Relaxed structures: CoSi

Hydrostatic pressure was applied to CoSi. The atoms and the lattice relaxed at each pressure.

CoSi (P213), at 1.5 GPa, relaxed in PBEsol (VASP):
{"group": "P2_13", "cell": {"a": 4.377}, "sites": [["Co", "4a", 0.1459, 0.1459, 0.1459], ["Si", "4a", 0.1566, 0.3434, 0.6566]]}

CoSi (P213), at 1.5 GPa, relaxed in LDA (GPAW):
{"group": "P2_13", "cell": {"a": 4.354}, "sites": [["Co", "4a", 0.146, 0.146, 0.146], ["Si", "4a", 0.1568, 0.3432, 0.6569]]}

CoSi (P213), at 3 GPa, relaxed in PBEsol (VASP):
{"group": "P2_13", "cell": {"a": 4.369}, "sites": [["Co", "4a", 0.1461, 0.1461, 0.1461], ["Si", "4a", 0.1565, 0.3435, 0.6565]]}

CoSi (P213), at 3 GPa, relaxed in LDA (GPAW):
{"group": "P2_13", "cell": {"a": 4.345}, "sites": [["Co", "4a", 0.1462, 0.1462, 0.1462], ["Si", "4a", 0.1568, 0.3432, 0.6568]]}

CoSi (P213), at 4.5 GPa, relaxed in PBEsol (VASP):
{"group": "P2_13", "cell": {"a": 4.36}, "sites": [["Co", "4a", 0.1462, 0.1462, 0.1462], ["Si", "4a", 0.1565, 0.3435, 0.6565]]}

CoSi (P213), at 4.5 GPa, relaxed in LDA (GPAW):
{"group": "P2_13", "cell": {"a": 4.338}, "sites": [["Co", "4a", 0.1464, 0.1464, 0.1464], ["Si", "4a", 0.1567, 0.3433, 0.6567]]}
